Relaxed structures: Sn2GeSi5

In Sn2GeSi5, every Si atom was replaced by C or Pb. Each began in the structure of Sn2GeSi5, and the atoms and the lattice relaxed within its symmetry.

Sn2GeSi5 (Imm2), relaxed in r2SCAN:
{"group": "Imm2", "cell": {"a": 8.146, "b": 8.147, "c": 11.521}, "sites": [["Ge", "4d", 0, 0.2484, 0.2492], ["Si", "2a", 0, 0, 0.365], ["Si", "2a", 0, 0, 0.8878], ["Si", "2b", 0, 0.5, 0.3775], ["Si", "2b", 0, 0.5, 0.8751], ["Si", "4c", 0.2483, 0, 0.0008], ["Si", "8e", 0.2403, 0.2369, 0.1235], ["Sn", "4c", 0.249, 0, 0.5006], ["Sn", "4d", 0, 0.249, 0.7496]]}

Sn2GeSi5 (Imm2), relaxed in r2SCAN+SOC:
{"group": "Imm2", "cell": {"a": 8.145, "b": 8.146, "c": 11.519}, "sites": [["Ge", "4d", 0, 0.2484, 0.2508], ["Si", "2a", 0, 0, 0.135], ["Si", "2a", 0, 0, 0.6122], ["Si", "2b", 0, 0.5, 0.1225], ["Si", "2b", 0, 0.5, 0.6249], ["Si", "4c", 0.2484, 0, 0.4992], ["Si", "8e", 0.2403, 0.237, 0.3765], ["Sn", "4c", 0.2489, 0, 0.9994], ["Sn", "4d", 0, 0.249, 0.7504]]}

Sn2GeC5 (Imm2), relaxed in r2SCAN:
{"group": "Imm2", "cell": {"a": 6.142, "b": 6.915, "c": 10.416}, "sites": [["C", "2a", 0, 0, 0.2584], ["C", "2a", 0, 0, 0.8967], ["C", "2b", 0, 0.5, 0.4014], ["C", "2b", 0, 0.5, 0.8921], ["C", "4d", 0, 0.176, 0.189], ["C", "8e", 0.2139, 0.2301, 0.1404], ["Ge", "4c", 0.2403, 0.5, 0.506], ["Sn", "4c", 0.2347, 0, 0.5285], ["Sn", "4d", 0, 0.2549, 0.7713]]}

Sn2GeC5 (Imm2), relaxed in PBEsol:
{"group": "Imm2", "cell": {"a": 6.145, "b": 6.884, "c": 10.3}, "sites": [["C", "2a", 0, 0, 0.4003], ["C", "2a", 0, 0, 0.8902], ["C", "2b", 0, 0.5, 0.2635], ["C", "2b", 0, 0.5, 0.8958], ["C", "4d", 0, 0.3234, 0.192], ["C", "8e", 0.2128, 0.2695, 0.1404], ["Ge", "4c", 0.2419, 0, 0.507], ["Sn", "4c", 0.2344, 0.5, 0.5261], ["Sn", "4d", 0, 0.2457, 0.7693]]}

Sn2GeC5 (Imm2), relaxed in r2SCAN+SOC:
{"group": "Imm2", "cell": {"a": 6.14, "b": 6.913, "c": 10.415}, "sites": [["C", "2a", 0, 0, 0.2583], ["C", "2a", 0, 0, 0.8967], ["C", "2b", 0, 0.5, 0.4012], ["C", "2b", 0, 0.5, 0.8921], ["C", "4d", 0, 0.176, 0.189], ["C", "8e", 0.2139, 0.2301, 0.1404], ["Ge", "4c", 0.2402, 0.5, 0.5059], ["Sn", "4c", 0.2347, 0, 0.5286], ["Sn", "4d", 0, 0.2549, 0.7714]]}

Sn2GePb5 (Imm2), relaxed in PBEsol:
{"group": "Imm2", "cell": {"a": 9.388, "b": 9.408, "c": 13.43}, "sites": [["Ge", "4c", 0.2413, 0.5, 0.0027], ["Pb", "2a", 0, 0, 0.4006], ["Pb", "2a", 0, 0, 0.8867], ["Pb", "2b", 0, 0.5, 0.3573], ["Pb", "2b", 0, 0.5, 0.8772], ["Pb", "4d", 0, 0.2293, 0.2471], ["Pb", "8e", 0.2435, 0.2429, 0.6191], ["Sn", "4c", 0.234, 0.5, 0.4976], ["Sn", "4d", 0, 0.2419, 0.7534]]}

Sn2GePb5 (Imm2), relaxed in r2SCAN+SOC:
{"group": "Imm2", "cell": {"a": 9.456, "b": 9.487, "c": 13.471}, "sites": [["Ge", "4c", 0.2487, 0, 0.9999], ["Pb", "2a", 0, 0, 0.3762], ["Pb", "2a", 0, 0, 0.8824], ["Pb", "2b", 0, 0.5, 0.3895], ["Pb", "2b", 0, 0.5, 0.8748], ["Pb", "4d", 0, 0.2543, 0.2494], ["Pb", "8e", 0.2457, 0.2601, 0.6188], ["Sn", "4c", 0.2497, 0, 0.5011], ["Sn", "4d", 0, 0.2495, 0.7507]]}
